Relaxed structures: ZrCuSi2

In strained ZrCuSi2, one Si atom in 16 (4-fold site) was replaced by Ge or As. All runs used one cell of 32 atoms, in which the atoms and the lattice normal to the strained plane relaxed.

Ge substituting for Si (4-fold site) in ZrCuSi2 (P4/nmm), under -1% of biaxial strain in the (001) plane (on the ordered crystal's own axes), 1 in 16, relaxed in PBE:
{"group": "I4mm", "cell": {"a": 7.345, "c": 18.407}, "sites": [["Cu", "8d", 0, 0.2498, 0.5001], ["Cu", "8d", 0, 0.2524, 0.0011], ["Ge", "2a", 0, 0, 0.9116], ["Si", "2a", 0, 0, 0.4155], ["Si", "4b", 0, 0.5, 0.4151], ["Si", "8c", 0.2497, 0.2497, 0.5853], ["Si", "8d", 0, 0.2497, 0.2497], ["Si", "8d", 0, 0.2504, 0.7499], ["Zr", "2a", 0, 0, 0.133], ["Zr", "2a", 0, 0, 0.6334], ["Zr", "4b", 0, 0.5, 0.1333], ["Zr", "8c", 0.248, 0.248, 0.3663]]}

Ge substituting for Si (4-fold site) in ZrCuSi2 (P4/nmm), under -1% of biaxial strain in the (001) plane (on the ordered crystal's own axes), 1 in 16, relaxed in r2SCAN:
{"group": "I4mm", "cell": {"a": 7.345, "c": 18.317}, "sites": [["Cu", "8d", 0, 0.2499, 0.5001], ["Cu", "8d", 0, 0.2526, 0.0011], ["Ge", "2a", 0, 0, 0.9138], ["Si", "2a", 0, 0, 0.4173], ["Si", "4b", 0, 0.5, 0.417], ["Si", "8c", 0.2497, 0.2497, 0.5833], ["Si", "8d", 0, 0.2497, 0.2497], ["Si", "8d", 0, 0.2504, 0.7499], ["Zr", "2a", 0, 0, 0.1324], ["Zr", "2a", 0, 0, 0.6328], ["Zr", "4b", 0, 0.5, 0.1327], ["Zr", "8c", 0.2483, 0.2483, 0.3669]]}

As substituting for Si (4-fold site) in ZrCuSi2 (P4/nmm), under -1% of biaxial strain in the (001) plane (on the ordered crystal's own axes), 1 in 16, relaxed in PBE:
{"group": "I4mm", "cell": {"a": 7.345, "c": 18.462}, "sites": [["As", "2a", 0, 0, 0.9119], ["Cu", "8d", 0, 0.25, 0.4998], ["Cu", "8d", 0, 0.2526, 0.002], ["Si", "2a", 0, 0, 0.4153], ["Si", "4b", 0, 0.5, 0.415], ["Si", "8c", 0.2492, 0.2492, 0.5857], ["Si", "8d", 0, 0.2498, 0.2497], ["Si", "8d", 0, 0.2506, 0.7492], ["Zr", "2a", 0, 0, 0.1338], ["Zr", "2a", 0, 0, 0.633], ["Zr", "4b", 0, 0.5, 0.1332], ["Zr", "8c", 0.2499, 0.2499, 0.8661]]}

As substituting for Si (4-fold site) in ZrCuSi2 (P4/nmm), under -1% of biaxial strain in the (001) plane (on the ordered crystal's own axes), 1 in 16, relaxed in r2SCAN:
{"group": "I4mm", "cell": {"a": 7.345, "c": 18.374}, "sites": [["As", "2a", 0, 0, 0.9143], ["Cu", "8d", 0, 0.2502, 0.4998], ["Cu", "8d", 0, 0.2531, 0.002], ["Si", "2a", 0, 0, 0.4174], ["Si", "4b", 0, 0.5, 0.4168], ["Si", "8c", 0.2492, 0.2492, 0.5837], ["Si", "8d", 0, 0.2498, 0.2497], ["Si", "8d", 0, 0.2505, 0.7492], ["Zr", "2a", 0, 0, 0.1333], ["Zr", "2a", 0, 0, 0.6322], ["Zr", "4b", 0, 0.5, 0.1325], ["Zr", "8c", 0.2498, 0.2498, 0.8666]]}
